Relaxed structures: Sc2NbZn

In Sc2NbZn, one Nb atom in 8 was replaced by Ti or Mo. All runs used one cell of 32 atoms, in which the atoms and the lattice relaxed.

Sc2NbZn (P4/mmm), relaxed in r2SCAN+SOC:
{"group": "P4/mmm", "cell": {"a": 3.122, "c": 8.006}, "sites": [["Nb", "1c", 0.5, 0.5, 0], ["Sc", "2g", 0, 0, 0.2671], ["Zn", "1d", 0.5, 0.5, 0.5]]}

Sc2NbZn (P4/mmm), relaxed in HSE06:
{"group": "P4/mmm", "cell": {"a": 3.131, "c": 8.056}, "sites": [["Nb", "1c", 0.5, 0.5, 0], ["Sc", "2g", 0, 0, 0.2642], ["Zn", "1d", 0.5, 0.5, 0.5]]}

Sc2NbZn (P4/mmm), relaxed in HISS:
{"group": "P4/mmm", "cell": {"a": 3.137, "c": 8.015}, "sites": [["Nb", "1c", 0.5, 0.5, 0], ["Sc", "2g", 0, 0, 0.2661], ["Zn", "1d", 0.5, 0.5, 0.5]]}

Ti substituting for Nb in Sc2NbZn (P4/mmm), 1 in 8, relaxed in r2SCAN:
{"group": "I4/mmm", "cell": {"a": 8.861, "c": 15.915}, "sites": [["Nb", "2b", 0, 0, 0.5], ["Nb", "4c", 0, 0.5, 0], ["Nb", "8h", 0.2481, 0.2481, 0], ["Sc", "16n", 0, 0.2496, 0.3669], ["Sc", "16n", 0, 0.2502, 0.1334], ["Ti", "2a", 0, 0, 0], ["Zn", "4d", 0, 0.5, 0.25], ["Zn", "4e", 0, 0, 0.2494], ["Zn", "8f", 0.25, 0.25, 0.25]]}

Ti substituting for Nb in Sc2NbZn (P4/mmm), 1 in 8, relaxed in PBEsol:
{"group": "I4/mmm", "cell": {"a": 8.727, "c": 15.83}, "sites": [["Nb", "2b", 0, 0, 0.5], ["Nb", "4c", 0, 0.5, 0], ["Nb", "8h", 0.2476, 0.2476, 0], ["Sc", "16n", 0, 0.2494, 0.3682], ["Sc", "16n", 0, 0.2503, 0.1321], ["Ti", "2a", 0, 0, 0], ["Zn", "4d", 0, 0.5, 0.25], ["Zn", "4e", 0, 0, 0.249], ["Zn", "8f", 0.25, 0.25, 0.25]]}

Ti substituting for Nb in Sc2NbZn (P4/mmm), 1 in 8, relaxed in r2SCAN+SOC:
{"group": "I4/mmm", "cell": {"a": 8.857, "c": 15.927}, "sites": [["Nb", "2b", 0, 0, 0.5], ["Nb", "4c", 0, 0.5, 0], ["Nb", "8h", 0.2482, 0.2482, 0], ["Sc", "16n", 0, 0.2496, 0.3668], ["Sc", "16n", 0, 0.2501, 0.1333], ["Ti", "2a", 0, 0, 0], ["Zn", "4d", 0, 0.5, 0.25], ["Zn", "4e", 0, 0, 0.2493], ["Zn", "8f", 0.25, 0.25, 0.25]]}

Ti substituting for Nb in Sc2NbZn (P4/mmm), 1 in 8, relaxed in HSE06:
{"group": "I4/mmm", "cell": {"a": 8.896, "c": 15.979}, "sites": [["Nb", "2b", 0, 0, 0.5], ["Nb", "4c", 0, 0.5, 0], ["Nb", "8h", 0.245, 0.245, 0], ["Sc", "16n", 0, 0.2496, 0.3692], ["Sc", "16n", 0, 0.2498, 0.1319], ["Ti", "2a", 0, 0, 0], ["Zn", "4d", 0, 0.5, 0.25], ["Zn", "4e", 0, 0, 0.2506], ["Zn", "8f", 0.25, 0.25, 0.25]]}

Ti substituting for Nb in Sc2NbZn (P4/mmm), 1 in 8, relaxed in HISS:
{"group": "I4/mmm", "cell": {"a": 8.907, "c": 15.928}, "sites": [["Nb", "2b", 0, 0, 0.5], ["Nb", "4c", 0, 0.5, 0], ["Nb", "8h", 0.2475, 0.2475, 0], ["Sc", "16n", 0, 0.2498, 0.1328], ["Sc", "16n", 0, 0.25, 0.3676], ["Ti", "2a", 0, 0, 0], ["Zn", "4d", 0, 0.5, 0.25], ["Zn", "4e", 0, 0, 0.2503], ["Zn", "8f", 0.25, 0.25, 0.25]]}

Mo substituting for Nb in Sc2NbZn (P4/mmm), 1 in 8, relaxed in r2SCAN:
{"group": "I4/mmm", "cell": {"a": 8.84, "c": 15.881}, "sites": [["Mo", "2a", 0, 0, 0], ["Nb", "2b", 0, 0, 0.5], ["Nb", "4c", 0, 0.5, 0], ["Nb", "8h", 0.2396, 0.2396, 0.5], ["Sc", "16n", 0, 0.246, 0.1293], ["Sc", "16n", 0, 0.2518, 0.3644], ["Zn", "4d", 0, 0.5, 0.25], ["Zn", "4e", 0, 0, 0.2489], ["Zn", "8f", 0.25, 0.25, 0.25]]}

Mo substituting for Nb in Sc2NbZn (P4/mmm), 1 in 8, relaxed in PBEsol:
{"group": "I4/mmm", "cell": {"a": 8.715, "c": 15.783}, "sites": [["Mo", "2a", 0, 0, 0], ["Nb", "2b", 0, 0, 0.5], ["Nb", "4c", 0, 0.5, 0], ["Nb", "8h", 0.2381, 0.2381, 0.5], ["Sc", "16n", 0, 0.246, 0.1269], ["Sc", "16n", 0, 0.2518, 0.3649], ["Zn", "4d", 0, 0.5, 0.25], ["Zn", "4e", 0, 0, 0.2482], ["Zn", "8f", 0.25, 0.25, 0.25]]}

Mo substituting for Nb in Sc2NbZn (P4/mmm), 1 in 8, relaxed in r2SCAN+SOC:
{"group": "I4/mmm", "cell": {"a": 8.838, "c": 15.886}, "sites": [["Mo", "2a", 0, 0, 0], ["Nb", "2b", 0, 0, 0.5], ["Nb", "4c", 0, 0.5, 0], ["Nb", "8h", 0.2399, 0.2399, 0.5], ["Sc", "16n", 0, 0.246, 0.1294], ["Sc", "16n", 0, 0.2518, 0.3645], ["Zn", "4d", 0, 0.5, 0.25], ["Zn", "4e", 0, 0, 0.249], ["Zn", "8f", 0.25, 0.25, 0.25]]}

Mo substituting for Nb in Sc2NbZn (P4/mmm), 1 in 8, relaxed in HSE06:
{"group": "I4/mmm", "cell": {"a": 8.869, "c": 15.975}, "sites": [["Mo", "2a", 0, 0, 0], ["Nb", "2b", 0, 0, 0.5], ["Nb", "4c", 0, 0.5, 0], ["Nb", "8h", 0.2385, 0.2385, 0.5], ["Sc", "16n", 0, 0.2462, 0.1281], ["Sc", "16n", 0, 0.2515, 0.3661], ["Zn", "4d", 0, 0.5, 0.25], ["Zn", "4e", 0, 0, 0.248], ["Zn", "8f", 0.25, 0.25, 0.25]]}

Mo substituting for Nb in Sc2NbZn (P4/mmm), 1 in 8, relaxed in HISS:
{"group": "I4/mmm", "cell": {"a": 8.899, "c": 15.845}, "sites": [["Mo", "2a", 0, 0, 0], ["Nb", "2b", 0, 0, 0.5], ["Nb", "4c", 0, 0.5, 0], ["Nb", "8h", 0.2376, 0.2376, 0.5], ["Sc", "16n", 0, 0.2466, 0.1291], ["Sc", "16n", 0, 0.2511, 0.3649], ["Zn", "4d", 0, 0.5, 0.25], ["Zn", "4e", 0, 0, 0.2472], ["Zn", "8f", 0.25, 0.25, 0.25]]}
